Relaxed structures: BaSr2Ti3O9

In BaSr2Ti3O9, every Ti atom was replaced by Zr or Hf. Each began in the structure of BaSr2Ti3O9, and the atoms and the lattice relaxed within its symmetry.

BaSr2Hf3O9 (Cmmm), held on the lattice of BaSr2Ti3O9, relaxed in PBE (VASP):
{"group": "Cmmm", "cell": {"a": 5.623, "b": 16.844, "c": 3.971}, "sites": [["Ba", "2a", 0, 0, 0], ["Hf", "2c", 0, 0.5, 0.5], ["Hf", "4j", 0, 0.1675, 0.5], ["O", "2b", 0, 0.5, 0], ["O", "4f", 0.25, 0.25, 0.5], ["O", "4i", 0, 0.1713, 0], ["O", "8q", 0.2457, 0.4148, 0.5], ["Sr", "4i", 0, 0.3319, 0]]}
